Au6CuAl2 (Fmmm)

The starting structure is a calculated one from the Alexandria database (agm005644018).

Structure relaxed by r2SCAN in our DFT code. Relaxed separately: PBEsol (our DFT code) and the machine-learned potential PET-OMat-S.

Computing times, on virtual CPUs of a shared Intel Xeon server
Method | k-points | One run
r2SCAN (our DFT code) | 8×8×8 | 3 min on 2 CPUs
r2SCAN (VASP) | 8×8×8 | not given
PBEsol (our DFT code) | 8×8×8 | 2.2 min on 2 CPUs
r2SCAN+D3(BJ)-ATM (our DFT code) | 8×8×8 | 1.9 min on 2 CPUs
HSE06 (our DFT code) | 8×8×8 | 2.8 min on 12 CPUs
HSEsol (our DFT code) | 8×8×8 | 3.2 min on 12 CPUs
PET-OMat-S | n/a | under 1 s on 1 CPU
One run is the wall time to compute the 9-atom cell from scratch, at fixed geometry with those k-points, plus any analysis of its bands, orbitals and charges, which differs between methods.

The density of states is a broadened average over interpolated bands, and can be 20% or more from the value at the Fermi level itself.

data_Au6CuAl2
_symmetry_space_group_name_H-M 'Fmmm'
_symmetry_Int_Tables_number 69
_cell_length_a 4.137
_cell_length_b 11.284
_cell_length_c 12.46
_cell_angle_alpha 90
_cell_angle_beta 90
_cell_angle_gamma 90
loop_
_atom_site_label
_atom_site_fract_x
_atom_site_fract_y
_atom_site_fract_z
Al1 0 0 0.3439
Cu1 0 0 0
Au1 0 0.3416 0
Au2 0 0.1486 0.1693

Formation energy (eV/atom): r2SCAN gives −0.238, PBEsol gives −0.260, PET-OMat-S gives −0.256
Volume per atom (Å³): r2SCAN gives 16.16, PBEsol gives 15.82, PET-OMat-S gives 16.54
Bulk modulus (GPa): PBEsol gives 157, PET-OMat-S gives 122
Density of states at E_F (states/eV per atom): r2SCAN gives 0.27, PBEsol gives 0.29
Shear modulus (GPa): PBEsol gives 28, PET-OMat-S gives 22
Debye temperature from elasticity (K): PBEsol gives 182, PET-OMat-S gives 163
Highest phonon at Γ (cm⁻¹): PBEsol gives 279, PET-OMat-S gives 260

It has no band gap in r2SCAN. It has none in HSE06 or HSEsol either.

At 0 K, PBEsol finds no imaginary vibration at the zone centre.